Computed properties of SnGe3Se8 (P-4)

The starting structure is that of GeSe2 (I-42d), with 1/4 of the Ge replaced by Sn in one ordered arrangement.

Structure relaxed by PBEsol in the program VASP. Also run on that structure: the hybrid HSE06@PBE (GPAW) and GLLB-SC (GPAW). Relaxed separately: the machine-learned potential PET-MAD-S 1.6.

Computing times, on virtual CPUs of a shared server
Method | k-points | One run
PBEsol (VASP) | 5×5×3 | not given
GLLB-SC (GPAW) | 5×5×3 | 1.7 min on 2 CPUs
HSE06@PBE (GPAW) | 3×3×2 | 82 s on 4 CPUs
PET-MAD-S 1.6 | n/a | under 1 s on 1 CPU
One run is the wall time to compute the 12-atom cell from scratch, at fixed geometry with those k-points, plus any analysis of its bands, orbitals and charges, which differs between methods.

The crystal is tetragonal (P-4). Its primitive cell in POSCAR format:
SnGe3Se8
1.0
0 -5.8065 0
5.8065 0 0
0 0 9.8764
Ge Se Sn
3 8 1
Direct
0.5 0 0.2416
0 0 0
0 0.5 0.7584
0.762 0.2308 0.3656
0.2308 0.238 0.6344
0.2531 0.2517 0.1188
0.7483 0.2531 0.8812
0.2517 0.7469 0.8812
0.7469 0.7483 0.1188
0.7692 0.762 0.6344
0.238 0.7692 0.3656
0.5 0.5 0.5

Sn has 4 Se at 2.55 Å; Ge has 4 Se at 2.37 to 2.38 Å.

Property | Method and value
Band gap (eV) | PBEsol gives 1.33, HSE06@PBE gives 2.20, GLLB-SC gives 2.48
Formation energy (eV/atom) | PBEsol gives −0.231, PET-MAD-S 1.6 gives −0.329
Volume per atom (Å³) | PBEsol gives 27.75, PET-MAD-S 1.6 gives 28.94
Bulk modulus (GPa) | PET-MAD-S 1.6 gives 19
Harmonic-mean electron mass (m_e) | PBEsol gives 0.347, GLLB-SC gives 0.522
Harmonic-mean hole mass (m_e) | PBEsol gives 0.38, GLLB-SC gives 0.46

In PBEsol the gap is direct; the valence edge is mainly Se p; the conduction edge is mainly Se p and Sn s.

At 0 K, PET-MAD-S 1.6 finds no imaginary vibration in a supercell of 48 atoms.